Relaxed structures: BaAg2ZnF8

One point defect at a time was put into BaAg2ZnF8: Ag vacancy; F interstitial; Ba interstitial. The perfect cell has 36 atoms. Its lattice was held, and the atoms relaxed.

BaAg2ZnF8 (P-1), relaxed in r2SCAN:
{"group": "P-1", "cell": {"a": 4.598, "b": 5.236, "c": 7.688, "alpha": 95.72, "beta": 91.23, "gamma": 92.98}, "sites": [["Ag", "2i", 0.4723, 0.5106, 0.2828], ["Ba", "1a", 0, 0, 0], ["F", "2i", 0.1361, 0.2314, 0.3185], ["F", "2i", 0.1671, 0.2226, 0.7203], ["F", "2i", 0.3243, 0.7653, 0.4834], ["F", "2i", 0.4521, 0.7332, 0.9429], ["Zn", "1b", 0, 0, 0.5]]}

BaAg2ZnF8 (P-1), relaxed in PBEsol:
{"group": "P-1", "cell": {"a": 4.599, "b": 5.255, "c": 7.676, "alpha": 96.54, "beta": 90.35, "gamma": 93.64}, "sites": [["Ag", "2i", 0.4734, 0.5096, 0.2822], ["Ba", "1a", 0, 0, 0], ["F", "2i", 0.1417, 0.2261, 0.3163], ["F", "2i", 0.1691, 0.221, 0.7226], ["F", "2i", 0.3196, 0.7625, 0.4829], ["F", "2i", 0.4448, 0.7331, 0.9438], ["Zn", "1b", 0, 0, 0.5]]}

A neutral Ag vacancy in BaAg2ZnF8 (P-1), 36-atom cell, relaxed in r2SCAN:
35
Lattice="-4.9028 -5.1975 0.0956 -0.3823 -4.3879 7.6871 -8.8905 5.2857 0.0536" pbc="T T T"
F -10.892 -1.478 0.578
F -6.496 -1.29 0.767
F -9.689 1.336 2.083
F -5.452 1.374 2.099
F -5.668 -3.962 2.301
Ag -11.628 -2.271 2.28
F -4.085 -0.825 2.349
Ag -7.028 -2.424 2.369
F -12.921 -0.7 2.48
F -8.433 -0.958 2.587
F -6.572 -6.29 3.712
Zn -9.168 0.612 3.716
F -7.597 2.043 3.744
F -7.922 -3.539 3.795
Zn -4.58 0.274 3.765
Zn -5.012 -5.154 3.981
F -10.575 -0.813 4.201
F -5.977 -1.227 4.331
F -4.27 -3.709 4.905
F -1.085 -3.542 5.089
F -10.146 -3.688 5.192
Ag -2.36 -2.028 5.269
F -8.129 0.1 5.319
F -8.551 -5.716 5.554
F -4.75 -6.263 5.651
Ag -11.244 -1.93 5.772
Ag -7.322 -1.664 5.816
F -6.814 -3.477 6.557
F -2.387 -5.569 7.034
F -2.694 -2.759 7.15
F -8.792 -1.712 7.25
F -11.761 -3.112 7.314
Ba -4.664 -4.488 7.576
Ba -5.194 -9.454 7.714
Ba -9.219 -4.29 7.739

A neutral Ag vacancy in BaAg2ZnF8 (P-1), 36-atom cell, relaxed in PBEsol:
35
Lattice="-4.9346 -5.2418 0.0266 -0.3543 -4.3531 7.6338 -8.8612 5.2488 0.0251" pbc="T T T"
F -10.856 -1.536 0.499
F -6.479 -1.351 0.697
F -9.653 1.292 2.002
F -5.442 1.369 2.058
F -5.677 -3.982 2.2
Ag -11.626 -2.322 2.17
Ag -7.035 -2.462 2.287
F -12.907 -0.753 2.347
F -4.024 -0.754 2.282
F -8.42 -0.996 2.483
F -6.568 -6.306 3.623
Zn -9.15 0.573 3.641
F -7.925 -3.548 3.717
Zn -4.555 0.286 3.728
F -7.572 2.042 3.682
Zn -5.01 -5.179 3.906
F -10.555 -0.858 4.121
F -5.941 -1.244 4.253
F -4.257 -3.741 4.82
F -10.151 -3.738 5.107
F -1.061 -3.53 5.056
Ag -2.331 -2.007 5.243
F -8.094 0.086 5.24
F -8.562 -5.741 5.459
F -4.749 -6.281 5.585
Ag -11.24 -1.975 5.681
Ag -7.271 -1.667 5.746
F -6.788 -3.482 6.487
F -2.375 -5.582 6.988
F -2.687 -2.77 7.103
F -11.787 -3.166 7.204
F -8.728 -1.717 7.183
Ba -4.643 -4.494 7.461
Ba -5.242 -9.497 7.572
Ba -9.198 -4.286 7.614

A neutral F interstitial in BaAg2ZnF8 (P-1), 36-atom cell, relaxed in r2SCAN:
37
Lattice="-4.9028 -5.1975 0.0956 -0.3823 -4.3879 7.6871 -8.8905 5.2857 0.0536" pbc="T T T"
Ba -4.848 -5.02 0.142
Ba -4.694 -0.127 0.067
Ba -9.175 0.094 0.109
F -1.927 -1.465 0.439
F -6.984 -1.325 0.502
F -4.547 -2.57 0.563
F -11.324 -1.249 0.67
Ag -2.664 -2.448 2.05
F -5.362 1.468 2.19
Ag -7.261 -2.418 2.255
Ag -11.812 -2.338 2.337
F -9.939 1.47 2.269
F -5.947 -4.046 2.361
F -3.869 -0.715 2.511
F -13.255 -0.874 2.617
F -8.621 -0.845 2.568
F -3.495 -3.495 3.587
F -7.668 1.734 3.789
Zn -4.983 -4.795 3.938
F -7.995 -3.433 3.892
Zn -9.212 0.505 3.934
Zn -9.501 -4.717 3.969
F -6.142 -0.757 4.003
F -10.77 -0.698 4.074
F -6.496 -6.066 4.188
F -1.004 -3.458 5.243
F -5.509 -3.402 5.309
F -10.06 -3.347 5.312
F -4.129 -5.684 5.53
Ag -2.435 -1.995 5.553
Ag -6.92 -1.863 5.581
Ag -11.486 -1.844 5.63
F -8.467 -0.43 5.603
F -8.838 -5.746 5.664
F -11.83 -3.107 7.214
F -2.956 -3.082 7.199
F -7.414 -2.932 7.295

A neutral F interstitial in BaAg2ZnF8 (P-1), 36-atom cell, relaxed in PBEsol:
37
Lattice="-4.9346 -5.2418 0.0266 -0.3543 -4.3531 7.6338 -8.8612 5.2488 0.0251" pbc="T T T"
Ba -4.701 -0.164 0.035
Ba -9.178 0.037 0.042
Ba -4.88 -5.033 0.079
F -1.878 -1.488 0.408
F -6.974 -1.362 0.437
F -4.535 -2.593 0.522
F -11.296 -1.327 0.573
Ag -2.661 -2.467 1.992
F -5.363 1.437 2.139
Ag -11.812 -2.395 2.229
Ag -7.264 -2.443 2.182
F -9.914 1.42 2.189
F -5.961 -4.067 2.277
F -3.837 -0.701 2.442
F -13.22 -0.906 2.49
F -8.591 -0.858 2.482
F -3.508 -3.492 3.525
F -7.654 1.738 3.737
F -8.013 -3.454 3.798
Zn -9.505 -4.769 3.852
Zn -4.986 -4.812 3.862
F -6.107 -0.787 3.948
Zn -9.184 0.48 3.867
F -10.729 -0.747 3.989
F -6.488 -6.106 4.085
F -1.009 -3.461 5.223
F -10.061 -3.409 5.212
F -5.524 -3.436 5.25
F -4.121 -5.69 5.463
Ag -2.419 -1.982 5.505
Ag -11.462 -1.892 5.524
Ag -6.905 -1.88 5.507
F -8.417 -0.429 5.545
F -8.832 -5.771 5.56
F -11.806 -3.156 7.101
F -2.964 -3.057 7.144
F -7.42 -2.938 7.203
